Orthorhombic Hf2Ti2NbC5 from first principles

Hf2Ti2NbC5 was modelled from Hf2Ti2NbN5 (Imm2; itself made from HfN by substitution) by replacing N by C.

We optimised the atoms and lattice with plane-wave r2SCAN in our DFT code, keeping the symmetry. For comparison we relaxed it with PBEsol (our DFT code) and the machine-learned potential SevenNet-0.

Computing times, on virtual CPUs of a shared Intel Xeon (Granite Rapids) server
Method | k-points | One run
r2SCAN (our DFT code) | 10×10×10 | 2.8 min on 4 CPUs
r2SCAN (VASP) | 10×10×10 | not given
PBEsol (our DFT code) | 10×10×10 | 4.6 min on 2 CPUs
r2SCAN+rVV10 (VASP) | 10×10×10 | not given
SevenNet-0 | n/a | under 1 s on 1 CPU
One run is the wall time to compute the 10-atom cell from scratch, at fixed geometry with those k-points, plus any analysis of its bands, orbitals and charges, which differs between methods.

The formation energy's elemental references include diamond-cubic C. The density of states is a broadened average over interpolated bands, and can be 20% or more from the value at the Fermi level itself.

Property | Method and value
Formation energy (eV/atom) | r2SCAN gives −0.996, PBEsol gives −0.880, SevenNet-0 gives −0.864
Volume per atom (Å³) | r2SCAN gives 11.34, PBEsol gives 11.09, SevenNet-0 gives 11.44
Bulk modulus (GPa) | SevenNet-0 gives 264
Density of states within 0.4 eV of E_F (states/eV per atom) | r2SCAN gives 0.20, PBEsol gives 0.22

It has no band gap in r2SCAN.

At 0 K, SevenNet-0 finds no imaginary vibration in a supercell of 80 atoms.

The crystal is orthorhombic (Imm2). Its primitive cell in POSCAR format:
Hf2Ti2NbC5
1.0
3.1801 0 0
0 4.489 0
-1.59 -2.2445 7.9426
C Ti Nb Hf
5 2 1 2
Direct
0.9988 0.4988 0.9976
0.4001 0.9001 0.8002
0.7993 0.2993 0.5985
0.1976 0.6976 0.3952
0.6039 0.1039 0.2077
0.3995 0.3995 0.799
0.2014 0.2014 0.4028
0.6004 0.6004 0.2007
0 0 0.9999
0.7991 0.7991 0.5983